Tetragonal Ir2PdGe3 from first principles

This crystal was modelled from Ir2PdGa3 (P4/mmm) by replacing Ga by Ge.

Our DFT code relaxed the cell in r2SCAN, with our DFT code's soft PAW datasets, plane waves to 500 eV, Gaussian smearing of 0.1 eV. A copy was also relaxed with PBEsol (our DFT code).

Computing times, on virtual CPUs of a shared AMD EPYC server
Method | k-points | One run
r2SCAN (our DFT code) | 14×14×4 | 60 s on 1 CPU
PBEsol (our DFT code) | 14×14×4 | 37 s on 1 CPU
r2SCAN+SOC (our DFT code) | 14×14×4 | 67 s on 2 CPUs
HSE06 (our DFT code) | 11×11×3 | 40 s on 4 CPUs
HSE12+SOC (our DFT code) | 11×11×3 | 1.7 min on 16 CPUs
One run is the wall time to compute the 6-atom cell from scratch, at fixed geometry with those k-points, plus any analysis of its bands, orbitals and charges, which differs between methods.

A machine-learned potential finds that this structure, once disturbed, distorts and gains at least 80 meV per atom. The plasma energy is the unscreened one, from the bands' slopes on the Fermi surface, which was sampled on a fine grid of its own, and not on the k-mesh. It is not the plasmon's energy, which is shifted by transitions between bands. Among metals that have been measured, Drude fits to optical data mostly come within 10% of such values for simple and noble metals. They are up to about 40% lower for transition metals and their compounds, and lower still for strongly correlated ones. The mean over directions is a root mean square. Spin-orbit coupling can matter with Ir: in tests on metals with 5d elements, it lowered the plasma energy by 5% typically and 17% at most. The product ρλ of resistivity and mean free path follows from the Fermi surface alone, which was sampled on a fine grid of its own, and not on the k-mesh. It assumes one mean free path λ for all electrons, and gives neither ρ nor λ by itself. The smaller it is, the less resistivity a thin film's or wire's surfaces add. As a guide to real films it is rough: among metals that have been measured, fits to resistivity against thickness match it for some, and are larger for most, at times tenfold. The mean over directions is a harmonic one. Spin-orbit coupling can matter with Ir: in tests on W and Pt, it raised ρλ by 10 to 25%.

data_Ir2PdGe3
_symmetry_space_group_name_H-M 'P4/mmm'
_symmetry_Int_Tables_number 123
_cell_length_a 2.937
_cell_length_b 2.937
_cell_length_c 10.329
_cell_angle_alpha 90
_cell_angle_beta 90
_cell_angle_gamma 90
loop_
_atom_site_label
_atom_site_fract_x
_atom_site_fract_y
_atom_site_fract_z
Ge1 0.5 0.5 0.5
Ge2 0.5 0.5 0.175
Pd1 0 0 0
Ir1 0 0 0.3361

At 0 K, PBEsol finds no imaginary vibration at the zone centre, though the machine-learned potential PET-OMat-S finds almost no stiffness against one strain. In r2SCAN it is unstable against its elements.

Formation energy (eV/atom): r2SCAN gives 0.021, PBEsol gives −0.095
Volume per atom (Å³): r2SCAN gives 14.85, PBEsol gives 14.63
Drude plasma energy (mean over directions), in eV: r2SCAN gives 4.98, PBEsol gives 5.58
Resistivity times mean free path, ρλ (mean over directions), in 10⁻¹⁶ Ω m²: r2SCAN gives 10.8, PBEsol gives 9.1

It has no band gap in r2SCAN. It has none in HSE06 or HSE12+SOC either. MS-PBEl in the program VASP has no result, as its relaxation didn't settle in 14 steps.